Relaxed structures: TaSnSe4

One point defect at a time was put into TaSnSe4: Sn vacancy; Se-on-Sn antisite; Cu interstitial. The perfect cell has 24 atoms. Its lattice was held, and the atoms relaxed.

A neutral Cu interstitial in TaSnSe4 (P-3m1), 24-atom cell, spin-polarized, relaxed in PBE+D3(BJ) (VASP):
{"group": "P3m1", "cell": {"a": 7.296, "c": 12.146}, "sites": [["Cu", "1a", 0, 0, 0.2731], ["Se", "1b", "1/3", "2/3", 0.3503], ["Se", "1b", "1/3", "2/3", 0.8654], ["Se", "1c", "2/3", "1/3", 0.1388], ["Se", "1c", "2/3", "1/3", 0.6046], ["Se", "3d", 0.1612, 0.3224, 0.1332], ["Se", "3d", 0.1632, 0.3264, 0.6386], ["Se", "3d", 0.3423, 0.1711, 0.3803], ["Se", "3d", 0.3434, 0.1717, 0.8573], ["Sn", "1a", 0, 0, 0.9834], ["Sn", "3d", 0.5022, 0.0045, 0.9991], ["Ta", "1a", 0, 0, 0.5001], ["Ta", "3d", 0.0509, 0.5255, 0.504]]}
